Relaxed structures: Cu2HgSiS4

In Cu2HgSiS4, one Hg atom in 4 was replaced by Mn, Co or Sn. All runs used one cell of 32 atoms, in which the atoms and the lattice relaxed.

Mn substituting for Hg in Cu2HgSiS4 (Pmn21), 1 in 4, spin-polarized, relaxed in HSE06:
32
Lattice="0 6.5017 6.2667 0 -6.5043 6.2694 7.6084 -0.0013 6.2681" pbc="T T T"
S 0 1.997 2.123
Hg 0 -2.244 3.135
Cu 1.902 1.147 3.146
S 3.791 -1.902 5.246
S 1.702 1.04 5.455
S 0 4.123 5.567
S 0 -2.352 5.673
Si 0 2.085 6.219
Si 0 -4.411 6.251
Cu 5.745 -1.151 6.256
Cu 1.876 -1.136 6.319
Hg 3.801 2.273 6.291
S 0 1.932 8.353
S 2.055 -1.104 8.631
S 5.491 -1.041 8.569
S 2.117 5.462 8.568
S 3.822 -4.154 8.83
S 3.787 2.349 8.828
Mn 0 -2.278 9.374
Si 3.804 -2.085 9.383
Cu 1.889 1.108 9.414
Cu 5.706 1.146 9.414
Si 3.804 4.418 9.382
S 3.817 -1.903 11.514
S 5.914 -5.45 11.734
S 5.907 1.038 11.723
S 1.694 1.053 11.732
Cu 1.863 -1.152 12.524
Cu 5.732 -1.137 12.587
Hg 3.807 2.272 12.559
S 5.553 -1.106 14.899
Cu 5.719 1.107 15.682

Mn substituting for Hg in Cu2HgSiS4 (Pmn21), 1 in 4, spin-polarized, relaxed in PBEsol:
32
Lattice="0 6.3751 6.1853 0 -6.3769 6.1872 7.5054 -0.0009 6.1863" pbc="T T T"
S 0 1.972 2.141
Hg 0 -2.196 3.107
Cu 1.866 1.13 3.101
S 3.738 -1.821 5.213
S 1.696 0.985 5.352
S 0 4.099 5.468
S 0 -2.243 5.615
Si 0 2.047 6.126
Si 0 -4.32 6.169
Cu 5.677 -1.127 6.168
Hg 3.751 2.232 6.227
Cu 1.852 -1.108 6.252
S 0 1.864 8.269
S 5.429 -0.98 8.415
S 2.076 5.396 8.414
S 1.976 -1.084 8.506
S 3.779 -4.136 8.741
S 3.726 2.24 8.74
Mn 0 -2.233 9.272
Si 3.753 -2.044 9.261
Cu 1.854 1.061 9.285
Cu 5.64 1.13 9.287
Si 3.753 4.332 9.26
S 3.767 -1.821 11.399
S 5.82 -5.372 11.547
S 1.686 1.004 11.546
S 5.809 0.985 11.538
Cu 1.829 -1.128 12.354
Cu 5.653 -1.109 12.438
Hg 3.755 2.231 12.413
S 5.53 -1.085 14.692
Cu 5.651 1.06 15.472

Mn substituting for Hg in Cu2HgSiS4 (Pmn21), 1 in 4, spin-polarized, relaxed in r2SCAN:
32
Lattice="0 6.4306 6.2396 0 -6.4314 6.2404 7.5783 -0.0004 6.24" pbc="T T T"
S 0 1.969 2.134
Hg 0 -2.204 3.139
Cu 1.89 1.134 3.129
S 3.775 -1.847 5.235
S 1.694 1.007 5.404
S 0 4.108 5.54
S 0 -2.29 5.674
Si 0 -4.364 6.224
Cu 5.724 -1.136 6.222
Si 0 2.059 6.184
Cu 1.872 -1.119 6.296
Hg 3.786 2.238 6.285
S 0 1.888 8.321
S 5.465 -1.005 8.497
S 2.113 5.426 8.497
S 2.029 -1.088 8.577
S 3.812 -4.141 8.822
S 3.766 2.29 8.822
Mn 0 -2.245 9.343
Si 3.789 -2.055 9.343
Si 3.79 4.376 9.343
Cu 1.872 1.087 9.37
Cu 5.688 1.134 9.369
S 3.804 -1.847 11.475
S 5.884 1.007 11.644
S 5.893 -5.405 11.655
S 1.685 1.026 11.654
Cu 1.854 -1.137 12.462
Cu 5.707 -1.119 12.536
Hg 3.793 2.238 12.525
S 5.549 -1.088 14.817
Cu 5.706 1.087 15.61

Mn substituting for Hg in Cu2HgSiS4 (Pmn21), 1 in 4, spin-polarized, relaxed in r2SCAN+rVV10:
32
Lattice="0 6.3971 6.2208 0 -6.397 6.2207 7.5464 0 6.2208" pbc="T T T"
S 0 1.957 2.128
Hg 0 -2.185 3.13
Cu 1.881 1.131 3.122
S 3.758 -1.834 5.221
S 1.691 0.999 5.385
S 0 4.094 5.519
S 0 -2.272 5.653
Si 0 -4.341 6.203
Cu 5.701 -1.133 6.205
Si 0 2.049 6.165
Cu 1.864 -1.116 6.28
Hg 3.769 2.226 6.27
S 0 1.88 8.298
S 2.016 -1.08 8.548
S 5.445 -0.995 8.466
S 2.101 5.402 8.466
S 3.797 -4.127 8.795
S 3.749 2.271 8.795
Mn 0 -2.231 9.315
Si 3.773 -2.044 9.314
Cu 1.863 1.082 9.343
Cu 5.665 1.131 9.342
Si 3.773 4.353 9.314
S 3.788 -1.834 11.442
S 5.863 -5.379 11.615
S 1.683 1.018 11.615
S 5.855 0.999 11.605
Cu 1.845 -1.133 12.426
Cu 5.682 -1.116 12.5
Hg 3.777 2.226 12.49
S 5.53 -1.08 14.769
Cu 5.684 1.082 15.564

Co substituting for Hg in Cu2HgSiS4 (Pmn21), 1 in 4, spin-polarized, relaxed in HSE06:
32
Lattice="0 6.5081 6.2556 0 -6.5006 6.2479 7.5557 0.0038 6.2517" pbc="T T T"
S 0 2.069 2.148
Hg 0 -2.223 3.109
Cu 1.882 1.148 3.132
S 3.763 -1.893 5.24
S 1.697 1.032 5.438
S 0 4.119 5.468
S 0 -2.339 5.639
Si 0 -4.386 6.24
Cu 5.73 -1.155 6.23
Si 0 2.095 6.175
Cu 1.854 -1.129 6.331
Hg 3.771 2.284 6.281
S 0 1.973 8.31
S 5.426 -1.021 8.533
S 2.129 5.484 8.537
S 1.964 -1.133 8.64
S 3.805 -4.15 8.812
S 3.75 2.355 8.816
Co 0 -2.3 9.335
Si 3.755 -2.083 9.365
Cu 1.855 1.093 9.391
Cu 5.673 1.152 9.383
Si 3.801 4.421 9.369
S 3.792 -1.889 11.492
S 5.875 -5.439 11.712
S 5.858 1.036 11.69
S 1.68 1.065 11.716
Cu 1.825 -1.152 12.481
Hg 3.784 2.288 12.532
Cu 5.701 -1.125 12.583
S 5.592 -1.129 14.892
Cu 5.701 1.097 15.643

Co substituting for Hg in Cu2HgSiS4 (Pmn21), 1 in 4, spin-polarized, relaxed in PBEsol:
32
Lattice="0 6.3795 6.1728 0 -6.362 6.1546 7.4485 0.0088 6.1637" pbc="T T T"
S 0 2.07 2.183
Hg 0 -2.173 3.076
Cu 1.835 1.131 3.08
S 3.708 -1.804 5.205
S 1.689 0.979 5.333
S 0 4.097 5.33
S 0 -2.226 5.572
Cu 5.671 -1.137 6.132
Si 0 2.072 6.072
Si 0 -4.289 6.161
Hg 3.719 2.24 6.212
Cu 1.829 -1.101 6.27
S 0 1.908 8.218
S 5.363 -0.952 8.365
S 2.085 5.419 8.374
S 1.866 -1.108 8.515
S 3.758 -4.119 8.715
S 3.69 2.251 8.724
Co 0 -2.232 9.202
Si 3.695 -2.026 9.233
Cu 1.826 1.048 9.249
Cu 5.614 1.139 9.243
Si 3.753 4.344 9.242
S 3.741 -1.795 11.369
S 5.78 -5.348 11.509
S 1.668 1.023 11.518
S 5.759 0.988 11.497
Cu 1.778 -1.128 12.296
Cu 5.619 -1.092 12.434
Hg 3.73 2.249 12.376
S 5.583 -1.099 14.679
Cu 5.623 1.057 15.413

Co substituting for Hg in Cu2HgSiS4 (Pmn21), 1 in 4, spin-polarized, relaxed in r2SCAN:
32
Lattice="0 6.4361 6.2278 0 -6.4221 6.2133 7.5218 0.007 6.2206" pbc="T T T"
S 0 2.051 2.165
Hg 0 -2.178 3.108
Cu 1.862 1.138 3.112
S 3.744 -1.834 5.228
S 1.689 1.001 5.387
S 0 4.105 5.421
S 0 -2.275 5.634
Si 0 2.076 6.136
Si 0 -4.336 6.21
Cu 5.714 -1.145 6.192
Cu 1.849 -1.112 6.314
Hg 3.754 2.249 6.274
S 0 1.934 8.276
S 5.397 -0.979 8.454
S 2.125 5.45 8.461
S 1.927 -1.115 8.587
S 3.793 -4.13 8.8
S 3.728 2.299 8.807
Co 0 -2.265 9.285
Si 3.735 -2.045 9.321
Cu 1.839 1.07 9.339
Cu 5.66 1.145 9.332
Si 3.787 4.384 9.329
S 3.777 -1.827 11.449
S 5.851 -5.388 11.625
S 1.671 1.041 11.633
S 5.833 1.008 11.608
Cu 1.807 -1.138 12.412
Cu 5.673 -1.105 12.535
Hg 3.768 2.256 12.494
S 5.595 -1.108 14.808
Cu 5.683 1.077 15.559

Co substituting for Hg in Cu2HgSiS4 (Pmn21), 1 in 4, spin-polarized, relaxed in r2SCAN+rVV10:
32
Lattice="0 6.4044 6.2101 0 -6.3875 6.1926 7.4882 0.0085 6.2013" pbc="T T T"
S 0 2.04 2.159
Hg 0 -2.159 3.098
Cu 1.852 1.132 3.104
S 3.727 -1.82 5.215
S 1.685 0.993 5.368
S 0 4.091 5.399
S 0 -2.255 5.611
Si 0 2.068 6.117
Si 0 -4.312 6.188
Cu 5.692 -1.141 6.174
Cu 1.841 -1.106 6.299
Hg 3.737 2.238 6.259
S 0 1.928 8.252
S 5.375 -0.967 8.422
S 2.113 5.429 8.431
S 1.913 -1.105 8.559
S 3.777 -4.114 8.772
S 3.711 2.282 8.781
Co 0 -2.25 9.255
Si 3.718 -2.033 9.293
Cu 1.831 1.067 9.312
Cu 5.636 1.141 9.305
Si 3.77 4.363 9.301
S 3.761 -1.811 11.416
S 5.82 -5.36 11.585
S 1.668 1.036 11.593
S 5.803 1.002 11.569
Cu 1.796 -1.133 12.376
Cu 5.647 -1.098 12.5
Hg 3.752 2.246 12.46
S 5.575 -1.096 14.76
Cu 5.657 1.076 15.513

Sn substituting for Hg in Cu2HgSiS4 (Pmn21), 1 in 4, relaxed in HSE06:
32
Lattice="0 6.3857 6.2154 0 -6.4962 6.3287 7.8455 -0.0552 6.272" pbc="T T T"
S 0 1.977 2.147
Cu 1.943 1.134 3.123
Hg 0 -2.35 3.198
S 3.932 -1.937 5.238
S 1.732 0.984 5.443
S 0 3.999 5.73
S 0 -2.367 5.766
Cu 1.969 -1.211 6.236
Si 0 -4.436 6.326
Cu 5.914 -1.219 6.282
Si 0 1.942 6.269
Hg 3.895 2.181 6.264
S 0 1.664 8.403
S 2.477 -1.045 8.486
S 5.786 -1.17 8.628
S 2.06 5.271 8.571
S 3.909 2.218 8.803
S 3.936 -4.223 8.86
Si 3.814 4.297 9.315
Si 4.031 -2.144 9.372
Sn 0 -1.954 9.368
Cu 5.903 1.079 9.395
Cu 1.991 1.04 9.45
S 3.914 -1.992 11.51
S 6.114 0.929 11.715
S 6.118 -5.503 11.818
S 1.728 0.938 11.761
Cu 5.877 -1.266 12.508
Hg 3.951 2.126 12.536
Cu 1.931 -1.274 12.554
S 5.369 -1.1 14.759
Cu 5.855 0.985 15.723

Sn substituting for Hg in Cu2HgSiS4 (Pmn21), 1 in 4, relaxed in PBEsol:
32
Lattice="0 6.2636 6.1422 0 -6.3867 6.2692 7.7314 -0.0615 6.2057" pbc="T T T"
S 0 1.934 2.158
Cu 1.909 1.113 3.081
Hg 0 -2.326 3.169
S 3.881 -1.875 5.212
S 1.726 0.934 5.342
S 0 -2.282 5.711
S 0 3.964 5.727
Cu 1.935 -1.189 6.153
Cu 5.82 -1.201 6.216
Si 0 1.885 6.206
Hg 3.842 2.13 6.214
Si 0 -4.365 6.269
S 2.419 -1.013 8.349
S 0 1.562 8.346
S 2.022 5.207 8.438
S 5.709 -1.118 8.502
S 3.855 2.109 8.736
S 3.876 -4.216 8.799
Si 3.766 4.211 9.207
Si 3.966 -2.114 9.271
Sn 0 -1.866 9.335
Cu 5.822 1.052 9.287
Cu 1.957 0.995 9.357
S 3.851 -1.937 11.418
S 6.006 0.872 11.548
S 1.722 0.87 11.605
S 6.01 -5.455 11.668
Cu 1.911 -1.262 12.422
Cu 5.797 -1.25 12.359
Hg 3.89 2.069 12.42
S 5.312 -1.074 14.555
Cu 5.774 0.933 15.563

Sn substituting for Hg in Cu2HgSiS4 (Pmn21), 1 in 4, relaxed in r2SCAN:
32
Lattice="0 6.3176 6.1937 0 -6.4372 6.3172 7.8039 -0.0598 6.2555" pbc="T T T"
S 0 1.929 2.15
Cu 1.933 1.122 3.111
Hg 0 -2.321 3.204
S 3.916 -1.89 5.232
S 1.722 0.953 5.397
S 0 -2.321 5.773
S 0 3.978 5.764
Cu 1.958 -1.199 6.21
Si 0 -4.403 6.313
Cu 5.877 -1.207 6.265
Si 0 1.907 6.257
Hg 3.875 2.144 6.263
S 2.444 -1.033 8.434
S 0 1.601 8.39
S 2.059 5.238 8.515
S 5.745 -1.139 8.577
S 3.891 2.161 8.809
S 3.913 -4.216 8.87
Si 3.999 -2.12 9.347
Si 3.805 4.258 9.285
Sn 0 -1.935 9.392
Cu 1.977 1.017 9.425
Cu 5.871 1.062 9.367
S 3.888 -1.95 11.488
S 1.72 0.898 11.701
S 6.082 0.893 11.652
S 6.084 -5.48 11.763
Cu 1.927 -1.266 12.52
Cu 5.846 -1.259 12.465
Hg 3.929 2.084 12.519
S 5.36 -1.092 14.69
Cu 5.827 0.957 15.681

Sn substituting for Hg in Cu2HgSiS4 (Pmn21), 1 in 4, relaxed in r2SCAN+rVV10:
32
Lattice="0 6.2687 6.1641 0 -6.4035 6.3035 7.7747 -0.0674 6.2338" pbc="T T T"
S 0 1.942 2.152
Cu 1.921 1.118 3.095
Hg 0 -2.321 3.2
S 3.904 -1.883 5.217
S 1.72 0.935 5.369
S 0 3.946 5.743
S 0 -2.303 5.753
Cu 1.952 -1.205 6.185
Cu 5.854 -1.212 6.247
Si 0 1.88 6.232
Hg 3.858 2.117 6.239
Si 0 -4.377 6.303
S 2.438 -1.038 8.396
S 0 1.563 8.36
S 5.732 -1.142 8.546
S 2.043 5.194 8.477
S 3.899 -4.212 8.843
S 3.876 2.124 8.773
Si 3.787 4.216 9.244
Si 3.987 -2.12 9.314
Cu 5.854 1.051 9.329
Sn 0 -1.888 9.382
Cu 1.97 1 9.398
S 3.87 -1.951 11.451
S 6.055 0.867 11.603
S 6.06 -5.462 11.731
S 1.715 0.874 11.661
Cu 5.823 -1.272 12.419
Cu 1.92 -1.279 12.481
Hg 3.916 2.049 12.472
S 5.337 -1.105 14.63
Cu 5.805 0.933 15.632
